Relaxed structures: Ga3Al2P3As2

In Ga3Al2P3As2, one Al atom in 6 (next to 1 As and 3 P) was replaced by Ni, Ge or Sn. All runs used one cell of 30 atoms, in which the atoms and the lattice relaxed.

Ga3Al2P3As2 (Cm), relaxed in r2SCAN (VASP):
{"group": "Cm", "cell": {"a": 12.996, "b": 3.921, "c": 9.601, "beta": 119.5}, "sites": [["Al", "2a", 0.4004, 0, 0.6059], ["Al", "2a", 0.4948, 0.5, 0.9935], ["As", "2a", 0.099, 0.5, 0.1491], ["As", "2a", 0.4016, 0, 0.3516], ["Ga", "2a", 0.1064, 0.5, 0.4087], ["Ga", "2a", 0.1979, 0, 0.7995], ["Ga", "2a", 0.3008, 0.5, 0.1924], ["P", "2a", 0.2027, 0, 0.5556], ["P", "2a", 0.2971, 0.5, 0.944], ["P", "2a", 0.4993, 0.5, 0.7497]]}

Ga3Al2P3As2 (Cm), relaxed in PBEsol (VASP):
{"group": "Cm", "cell": {"a": 12.984, "b": 3.916, "c": 9.59, "beta": 119.49}, "sites": [["Al", "2a", 0.4002, 0, 0.606], ["Al", "2a", 0.4946, 0.5, 0.9934], ["As", "2a", 0.0995, 0.5, 0.15], ["As", "2a", 0.4016, 0, 0.3511], ["Ga", "2a", 0.1068, 0.5, 0.4094], ["Ga", "2a", 0.1978, 0, 0.7994], ["Ga", "2a", 0.3009, 0.5, 0.1918], ["P", "2a", 0.2024, 0, 0.5559], ["P", "2a", 0.2965, 0.5, 0.9433], ["P", "2a", 0.4998, 0.5, 0.7497]]}

Ni substituting for Al (next to 1 As and 3 P) in Ga3Al2P3As2 (Cm), 1 in 6, spin-polarized, relaxed in r2SCAN (VASP):
30
Lattice="-6.4634 -5.8756 -0.006 -6.4634 5.8756 -0.006 4.6929 0 -8.2967" pbc="T T T"
As -1.185 -3.909 -7.075
As -1.217 0 -7.067
As -1.185 3.909 -7.075
Ga -5.246 -1.939 -6.679
Ga 1.203 0 -6.709
Ga -5.246 1.939 -6.679
As -4.678 -3.924 -5.387
As -4.678 3.924 -5.387
As -4.774 0 -5.26
Ga -2.284 -3.943 -4.892
Ga -2.356 0 -4.89
Ga -2.284 3.943 -4.892
P -1.763 -1.962 -3.692
P -8.077 0 -3.691
P -1.763 1.962 -3.692
Al -5.902 -3.919 -3.274
Al -5.902 3.919 -3.274
Ni -5.884 0 -3.184
P -5.322 -1.927 -2.155
P -5.322 1.927 -2.155
P -11.739 0 -2.099
Ga -3.003 -1.961 -1.676
Ga -9.391 0 -1.707
Ga -3.003 1.961 -1.676
P -8.833 -1.951 -0.47
P -2.373 0 -0.483
P -8.833 1.951 -0.47
Al -6.498 -1.951 -0.104
Al -0.033 0 -0.063
Al -6.498 1.951 -0.104

Ni substituting for Al (next to 1 As and 3 P) in Ga3Al2P3As2 (Cm), 1 in 6, spin-polarized, relaxed in PBEsol (VASP):
30
Lattice="-6.4432 -5.8649 -0.0048 -6.4432 5.8649 -0.0048 4.6798 0 -8.2808" pbc="T T T"
As -1.174 -3.897 -7.055
As -1.174 3.897 -7.055
As -1.22 0 -7.045
Ga -5.217 -1.931 -6.666
Ga 1.2 0 -6.696
Ga -5.217 1.931 -6.666
As -4.66 -3.917 -5.374
As -4.66 3.917 -5.374
As -4.774 0 -5.225
Ga -2.267 -3.939 -4.873
Ga -2.347 0 -4.87
Ga -2.267 3.939 -4.873
P -1.765 -1.96 -3.678
P -8.019 0 -3.676
P -1.765 1.96 -3.678
Al -5.882 -3.904 -3.255
Al -5.882 3.904 -3.255
Ni -5.87 0 -3.19
P -5.314 -1.882 -2.176
P -5.314 1.882 -2.176
P -11.692 0 -2.092
Ga -3.008 -1.955 -1.671
Ga -9.352 0 -1.705
Ga -3.008 1.955 -1.671
P -8.812 -1.949 -0.473
P -2.373 0 -0.486
P -8.812 1.949 -0.473
Al -6.476 -1.946 -0.118
Al -0.033 0 -0.062
Al -6.476 1.946 -0.118

Ge substituting for Al (next to 1 As and 3 P) in Ga3Al2P3As2 (Cm), 1 in 6, relaxed in r2SCAN (VASP):
30
Lattice="-6.4837 -5.9059 0.0155 -6.4837 5.9059 0.0155 4.7354 0 -8.3945" pbc="T T T"
As -1.179 -3.939 -7.128
As -1.177 0 -7.137
As -1.179 3.939 -7.128
Ga -5.248 -1.997 -6.773
Ga 1.243 0 -6.774
Ga -5.248 1.997 -6.773
As -4.668 0 -5.497
As -4.686 -3.945 -5.414
As -4.686 3.945 -5.414
Ga -2.284 0 -4.957
Ga -2.286 -3.931 -4.946
Ga -2.286 3.931 -4.946
P -1.754 -1.96 -3.724
P -8.244 0 -3.691
P -1.754 1.96 -3.724
Al -5.91 -3.958 -3.288
Ge -5.873 0 -3.288
Al -5.91 3.958 -3.288
P -5.321 -2.025 -2.058
P 1.18 0 -2.094
P -5.321 2.025 -2.058
Ga -2.966 -1.965 -1.683
Ga -2.966 1.965 -1.683
Ga -9.446 0 -1.638
P -8.86 -1.98 -0.453
P -2.375 0 -0.469
P -8.86 1.98 -0.453
Al -0.037 0 -0.06
Al -6.533 -1.974 -0.028
Al -6.533 1.974 -0.028

Ge substituting for Al (next to 1 As and 3 P) in Ga3Al2P3As2 (Cm), 1 in 6, relaxed in PBEsol (VASP):
30
Lattice="-6.4806 -5.8945 0.0145 -6.4806 5.8945 0.0145 4.7319 0 -8.3709" pbc="T T T"
As -1.174 -3.928 -7.109
As -1.178 0 -7.107
As -1.174 3.928 -7.109
Ga -5.243 -1.994 -6.752
Ga 1.242 0 -6.759
Ga -5.243 1.994 -6.752
As -4.661 0 -5.469
As -4.679 -3.94 -5.402
As -4.679 3.94 -5.402
Ga -2.283 -3.921 -4.932
Ga -2.276 0 -4.928
Ga -2.283 3.921 -4.932
P -1.756 -1.959 -3.707
P -8.247 0 -3.686
P -1.756 1.959 -3.707
Al -5.908 -3.948 -3.28
Ge -5.886 0 -3.287
Al -5.908 3.948 -3.28
P -5.315 -1.998 -2.067
P -11.775 0 -2.059
P -5.315 1.998 -2.067
Ga -2.966 -1.958 -1.676
Ga -2.966 1.958 -1.676
Ga -9.442 0 -1.634
P -8.865 -1.975 -0.456
P -2.377 0 -0.47
P -8.865 1.975 -0.456
Al -0.039 0 -0.063
Al -6.536 -1.964 -0.035
Al -6.536 1.964 -0.035

Sn substituting for Al (next to 1 As and 3 P) in Ga3Al2P3As2 (Cm), 1 in 6, relaxed in r2SCAN (VASP):
30
Lattice="-6.5079 -5.9499 0.0012 -6.5079 5.9499 0.0012 4.7346 0 -8.4004" pbc="T T T"
As -1.172 0 -7.165
As -1.207 -3.983 -7.14
As -1.207 3.983 -7.14
Ga -5.293 -2.023 -6.816
Ga 1.247 0 -6.787
Ga -5.293 2.023 -6.816
As -4.652 0 -5.595
As -4.733 -3.967 -5.449
As -4.733 3.967 -5.449
Ga -2.336 -3.943 -4.969
Ga -2.277 0 -4.973
Ga -2.336 3.943 -4.969
P -8.401 0 -3.751
P -1.772 -1.977 -3.741
P -1.772 1.977 -3.741
Al -5.945 -4.013 -3.313
Sn -5.898 0 -3.286
Al -5.945 4.013 -3.313
P 1.161 0 -2.091
P -5.302 -2.143 -2.023
P -5.302 2.143 -2.023
Ga -2.944 -1.996 -1.677
Ga -2.944 1.996 -1.677
Ga -9.513 0 -1.649
P -8.872 -1.983 -0.477
P -2.389 0 -0.483
P -8.872 1.983 -0.477
Al -0.054 0 -0.058
Al -6.55 -2.001 -0.012
Al -6.55 2.001 -0.012

Sn substituting for Al (next to 1 As and 3 P) in Ga3Al2P3As2 (Cm), 1 in 6, relaxed in PBEsol (VASP):
30
Lattice="-6.5039 -5.9274 -0.0077 -6.5039 5.9274 -0.0077 4.7202 0 -8.3828" pbc="T T T"
As -1.21 -3.967 -7.13
As -1.177 0 -7.138
As -1.21 3.967 -7.13
Ga -5.297 -2.017 -6.816
Ga 1.242 0 -6.778
Ga -5.297 2.017 -6.816
As -4.648 0 -5.593
As -4.731 -3.953 -5.452
As -4.731 3.953 -5.452
Ga -2.339 -3.925 -4.965
Ga -2.279 0 -4.952
Ga -2.339 3.925 -4.965
P -8.411 0 -3.758
P -1.779 -1.974 -3.734
P -1.779 1.974 -3.734
Al -5.949 -3.991 -3.318
Sn -5.92 0 -3.31
Al -5.949 3.991 -3.318
P 1.165 0 -2.089
P -5.296 -2.103 -2.034
P -5.296 2.103 -2.034
Ga -2.942 -1.98 -1.677
Ga -9.512 0 -1.653
Ga -2.942 1.98 -1.677
P -8.875 -1.976 -0.493
P -2.387 0 -0.485
P -8.875 1.976 -0.493
Al -0.055 0 -0.061
Al -6.553 -1.984 -0.02
Al -6.553 1.984 -0.02
